Relaxed structures: Ba3Sc4O9

Biaxial strain was applied to Ba3Sc4O9 in the (0001) plane. Positive strain is tensile. The atoms and the rest of the lattice relaxed, so that the only stress is the imposed one.

Ba3Sc4O9 (R-3), -1% biaxial strain in the (0001) plane, relaxed in PBEsol (Quantum ESPRESSO) (doubtful: the cell's symmetry or starting geometry may have kept it from a lower structure):
{"group": "R-3", "cell": {"a": 5.699, "c": 23.811}, "sites": [["Ba", "3b", 0, 0, 0.5], ["Ba", "6c", 0, 0, 0.0786], ["O", "9d", 0, 0.5, 0.5], ["O", "18f", 0.0099, 0.5025, 0.9436], ["Sc", "6c", 0, 0, 0.218], ["Sc", "6c", 0, 0, 0.3416]]}

Ba3Sc4O9 (R-3), -1% biaxial strain in the (0001) plane, relaxed in r2SCAN (VASP) (doubtful: the cell's symmetry or starting geometry may have kept it from a lower structure):
{"group": "R-3", "cell": {"a": 5.745, "c": 23.974}, "sites": [["Ba", "3b", 0, 0, 0.5], ["Ba", "6c", 0, 0, 0.0789], ["O", "9d", 0, 0.5, 0.5], ["O", "18f", 0.0102, 0.5008, 0.9436], ["Sc", "6c", 0, 0, 0.2179], ["Sc", "6c", 0, 0, 0.3418]]}

Ba3Sc4O9 (R-3), -2% biaxial strain in the (0001) plane, relaxed in PBEsol (Quantum ESPRESSO) (doubtful: the cell's symmetry or starting geometry may have kept it from a lower structure):
{"group": "R-3", "cell": {"a": 5.642, "c": 23.929}, "sites": [["Ba", "3a", 0, 0, 0], ["Ba", "6c", 0, 0, 0.4215], ["O", "9e", 0, 0.5, 0], ["O", "18f", 0.0095, 0.5036, 0.4437], ["Sc", "6c", 0, 0, 0.1589], ["Sc", "6c", 0, 0, 0.282]]}

Ba3Sc4O9 (R-3), -3% biaxial strain in the (0001) plane, relaxed in PBEsol (Quantum ESPRESSO):
{"group": "R-3", "cell": {"a": 5.584, "c": 24.054}, "sites": [["Ba", "3a", 0, 0, 0], ["Ba", "6c", 0, 0, 0.4216], ["O", "9e", 0, 0.5, 0], ["O", "18f", 0.0091, 0.5047, 0.4438], ["Sc", "6c", 0, 0, 0.1594], ["Sc", "6c", 0, 0, 0.282]]}

Ba3Sc4O9 (R-3), -3% biaxial strain in the (0001) plane, relaxed in r2SCAN (VASP):
{"group": "R-3m", "cell": {"a": 5.629, "c": 24.207}, "sites": [["Ba", "3a", 0, 0, 0], ["Ba", "6c", 0, 0, 0.4214], ["O", "9e", 0, 0.5, 0], ["O", "18h", 0.0093, 0.5046, 0.4438], ["Sc", "6c", 0, 0, 0.1592], ["Sc", "6c", 0, 0, 0.282]]}

Ba3Sc4O9 (R-3), -3% biaxial strain in the (0001) plane, other dimensions held, relaxed in PBEsol (Quantum ESPRESSO):
{"group": "R-3", "cell": {"a": 5.584, "c": 23.694}, "sites": [["Ba", "3a", 0, 0, 0], ["Ba", "6c", 0, 0, 0.4222], ["O", "9e", 0, 0.5, 0], ["O", "18f", 0.0085, 0.5041, 0.4435], ["Sc", "6c", 0, 0, 0.1593], ["Sc", "6c", 0, 0, 0.2821]]}

Ba3Sc4O9 (R-3), -3% biaxial strain in the (0001) plane, other dimensions held, relaxed in r2SCAN (VASP):
{"group": "R-3", "cell": {"a": 5.629, "c": 23.858}, "sites": [["Ba", "3a", 0, 0, 0], ["Ba", "6c", 0, 0, 0.4219], ["O", "9e", 0, 0.5, 0], ["O", "18f", 0.0087, 0.5038, 0.4435], ["Sc", "6c", 0, 0, 0.1591], ["Sc", "6c", 0, 0, 0.2822]]}
